Crystal record: Fe2BiO (I41/amd)

The starting structure is a calculated one from the Alexandria database (agm002873355).

VASP relaxed the cell in PBEsol, with PBE PAW potentials (O, Fe, Bi_d), a 520 eV cutoff, Gaussian smearing of 0.1 eV. That geometry also served for SOGGA11 (VASP). A copy was also relaxed with the machine-learned potential CHGNet 0.3.0.

Computing times, on virtual CPUs of a shared AMD EPYC server
Method | k-points | One run
PBEsol (VASP) | 10×10×10 | not given
SOGGA11 (VASP) | 10×10×10 | not given
CHGNet 0.3.0 | n/a | under 1 s on 1 CPU
PBEsol+DMFT (w2dynamics) | 8×8×8 | 7.4 min on 8 CPUs
One run is the wall time to compute the 8-atom cell from scratch, at fixed geometry with those k-points, plus any analysis of its bands, orbitals and charges, which differs between methods. DMFT's k-points and times are for primitive cells, which can have fewer atoms, and one run covers its bands and all the iterations of its loop.

A machine-learned potential finds that this structure, once disturbed, distorts and gains at least 57 meV per atom. SOGGA11 is a GGA of the Minnesota family, which keeps the gradient expansion to second order and was otherwise fitted to molecules. The density of states is a broadened average over interpolated bands, and can be 20% or more from the value at the Fermi level itself. Bulk Fe2BiO was computed with one antiparallel order, which can lower its symmetry. At its relaxed geometry under PBEsol, the parallel order ends about 60 meV per magnetic atom higher, and no other order was tried.

The crystal is tetragonal (I41/amd). Its primitive cell in fractional coordinates:
a, b, c = 6.659, 6.659, 6.659 Å; α, β, γ = 138.64°, 138.64°, 59.92°
O 0.25 0.75 0.5
O 0.5 0.5 0
Fe 0.375 0.625 0.75
Fe 0.375 0.125 0.75
Fe 0.875 0.625 0.25
Fe 0.375 0.625 0.25
Bi 0 0 0
Bi 0.75 0.25 0.5

At 0 K, CHGNet 0.3.0 finds it unstable, with imaginary vibration at the zone centre (down to 101i cm⁻¹).

Property | Method and value
Formation energy (eV/atom) | PBEsol gives −0.246
Volume per atom (Å³) | PBEsol gives 15.95, CHGNet 0.3.0 gives 17.90
Bulk modulus (GPa) | CHGNet 0.3.0 gives 119
Density of states at E_F (states/eV per atom) | PBEsol gives 1.01, SOGGA11 gives 1.14

It has no band gap in PBEsol, and the states at the Fermi level are mainly Fe d. In GPAW, PBEsol gives a formation energy of −0.204 eV/atom. Dynamical mean-field theory (PBEsol+DMFT in w2dynamics; U = 7.2 eV and J = 0.82 eV on Fe d; a static U of 8 eV on O p) describes the paramagnet at 600 K. Such results depend on U and J, and some true Mott insulators stay metals. The paramagnet is a metal whose carriers scatter strongly off the large moments of Fe, so no mass enhancement is given. It has unscreened d moments of up to 2.3 μB.